Ag2ZnSiSe2Te2 (C2)

This crystal was built from Cu2ZnSiSe2Te2 (C2) by replacing Cu by Ag.

PBEsol: plane-wave DFT (GPAW), gave the structure
HSE06: hybrid DFT (VASP), relaxed for itself
PBEsol+U: plane-wave DFT (VASP; U = 7 eV on Cu d, U = 7.5 eV on Zn d), at the PBEsol geometry

Computing times, on virtual CPUs of a shared Intel Xeon server
Method | k-points | One run
PBEsol (GPAW) | 5×5×5 | 3.2 min on 2 CPUs
PBEsol+U (VASP) | 5×5×5 | not given
rMGGAC (VASP) | 5×5×5 | not given
HSE06 (VASP) | 3×3×3 | not given
One run is the wall time to compute the 8-atom cell from scratch, at fixed geometry with those k-points, plus any analysis of its bands, orbitals and charges, which differs between methods. Semilocal runs correct the energies, forces and stresses of HSE06 (VASP) for a coarse k-mesh, and a single run's time leaves them out.

Spin-orbit coupling is left out of the properties listed below, though the crystal holds Te. The HSE06 k-mesh is coarse, which can put its gap about 0.05 eV off.

data_Ag2ZnSiSe2Te2
_symmetry_space_group_name_H-M 'C2'
_symmetry_Int_Tables_number 5
_cell_length_a 13.659
_cell_length_b 5.81
_cell_length_c 5.78
_cell_angle_alpha 90
_cell_angle_beta 114.36
_cell_angle_gamma 90
loop_
_atom_site_label
_atom_site_fract_x
_atom_site_fract_y
_atom_site_fract_z
Si1 0 0.0244 0.5
Ag1 0.2506 0.4948 0.7185
Zn1 0 0.4932 0
Se1 0.109 0.2431 0.367
Te1 0.3787 0.2644 0.1436

Property | PBEsol | HSE06 | PBEsol+U
Band gap (eV) | 0.25 | 1.23 | 0.30
Formation energy (eV/atom) | −0.202 | −0.365 | n/a
Volume per atom (Å³) | 26.12 | 27.15 | n/a
Bulk modulus (GPa) | 54 | n/a | n/a
Harmonic-mean electron mass (m_e) | n/a | 0.130 | 0.064
Harmonic-mean hole mass (m_e) | n/a | n/a | 0.15

The PBEsol gap is so narrow that the bands may be crossed or inverted. rMGGAC in the program VASP disagrees on the harmonic-mean hole mass, giving 0.41 m_e.

At 0 K, PBEsol finds no imaginary vibration at the zone centre, though the machine-learned potential PET-OMAD-S+D3(BJ) finds a vibration that is very soft or unstable.